Relaxed structures: FeNi3Al4

In FeNi3Al4, every Ni atom was replaced by Mn, Ru or Pd. Each began in the structure of FeNi3Al4, and the atoms and the lattice relaxed within its symmetry.

FeNi3Al4 (P4/mmm), relaxed in SOGGA (VASP):
{"group": "P4/mmm", "cell": {"a": 2.845, "c": 11.462}, "sites": [["Al", "2h", 0.5, 0.5, 0.1201], ["Al", "2h", 0.5, 0.5, 0.3746], ["Fe", "1a", 0, 0, 0], ["Ni", "1b", 0, 0, 0.5], ["Ni", "2g", 0, 0, 0.2483]]}

FeMn3Al4 (P4/mmm), spin-polarized, relaxed in r2SCAN (our DFT code):
{"group": "P4/mmm", "cell": {"a": 2.796, "c": 13.313}, "sites": [["Al", "2h", 0.5, 0.5, 0.1047], ["Al", "2h", 0.5, 0.5, 0.3677], ["Fe", "1a", 0, 0, 0], ["Mn", "1b", 0, 0, 0.5], ["Mn", "2g", 0, 0, 0.2369]]}

FeRu3Al4 (P4/mmm), spin-polarized, relaxed in PBEsol (our DFT code):
{"group": "P4/mmm", "cell": {"a": 2.955, "c": 11.741}, "sites": [["Al", "2h", 0.5, 0.5, 0.1189], ["Al", "2h", 0.5, 0.5, 0.3724], ["Fe", "1a", 0, 0, 0], ["Ru", "1b", 0, 0, 0.5], ["Ru", "2g", 0, 0, 0.2432]]}

FeRu3Al4 (P4/mmm), spin-polarized, relaxed in HSE06 (our DFT code):
{"group": "P4/mmm", "cell": {"a": 3.039, "c": 11.439}, "sites": [["Al", "2h", 0.5, 0.5, 0.1286], ["Al", "2h", 0.5, 0.5, 0.3747], ["Fe", "1a", 0, 0, 0], ["Ru", "1b", 0, 0, 0.5], ["Ru", "2g", 0, 0, 0.2382]]}

FePd3Al4 (P4/mmm), relaxed in PBEsol (our DFT code):
{"group": "P4/mmm", "cell": {"a": 2.952, "c": 12.28}, "sites": [["Al", "2h", 0.5, 0.5, 0.108], ["Al", "2h", 0.5, 0.5, 0.3706], ["Fe", "1a", 0, 0, 0], ["Pd", "1b", 0, 0, 0.5], ["Pd", "2g", 0, 0, 0.2407]]}

FePd3Al4 (P4/mmm), relaxed in SOGGA (VASP):
{"group": "P4/mmm", "cell": {"a": 2.947, "c": 12.253}, "sites": [["Al", "2h", 0.5, 0.5, 0.1083], ["Al", "2h", 0.5, 0.5, 0.3707], ["Fe", "1a", 0, 0, 0], ["Pd", "1b", 0, 0, 0.5], ["Pd", "2g", 0, 0, 0.2407]]}

FePd3Al4 (P4/mmm), relaxed in HSE06 (our DFT code):
{"group": "P4/mmm", "cell": {"a": 2.953, "c": 12.336}, "sites": [["Al", "2h", 0.5, 0.5, 0.1055], ["Al", "2h", 0.5, 0.5, 0.3701], ["Fe", "1a", 0, 0, 0], ["Pd", "1b", 0, 0, 0.5], ["Pd", "2g", 0, 0, 0.2394]]}

FeRu3Al4 (P4/mmm), held on the lattice of FeNi3Al4, spin-polarized, relaxed in r2SCAN (our DFT code):
{"group": "P4/mmm", "cell": {"a": 2.863, "c": 11.385}, "sites": [["Al", "2h", 0.5, 0.5, 0.1183], ["Al", "2h", 0.5, 0.5, 0.3721], ["Fe", "1a", 0, 0, 0], ["Ru", "1b", 0, 0, 0.5], ["Ru", "2g", 0, 0, 0.2421]]}

FeRu3Al4 (P4/mmm), held on the lattice of FeNi3Al4, spin-polarized, relaxed in PBEsol (our DFT code):
{"group": "P4/mmm", "cell": {"a": 2.849, "c": 11.475}, "sites": [["Al", "2h", 0.5, 0.5, 0.116], ["Al", "2h", 0.5, 0.5, 0.3718], ["Fe", "1a", 0, 0, 0], ["Ru", "1b", 0, 0, 0.5], ["Ru", "2g", 0, 0, 0.2429]]}

FeRu3Al4 (P4/mmm), held on the lattice of FeNi3Al4, spin-polarized, relaxed in HSE06 (our DFT code) (doubtful):
{"group": "P4/mmm", "cell": {"a": 2.904, "c": 11.024}, "sites": [["Al", "2h", 0.5, 0.5, 0.1226], ["Al", "2h", 0.5, 0.5, 0.3722], ["Fe", "1a", 0, 0, 0], ["Ru", "1b", 0, 0, 0.5], ["Ru", "2g", 0, 0, 0.2386]]}
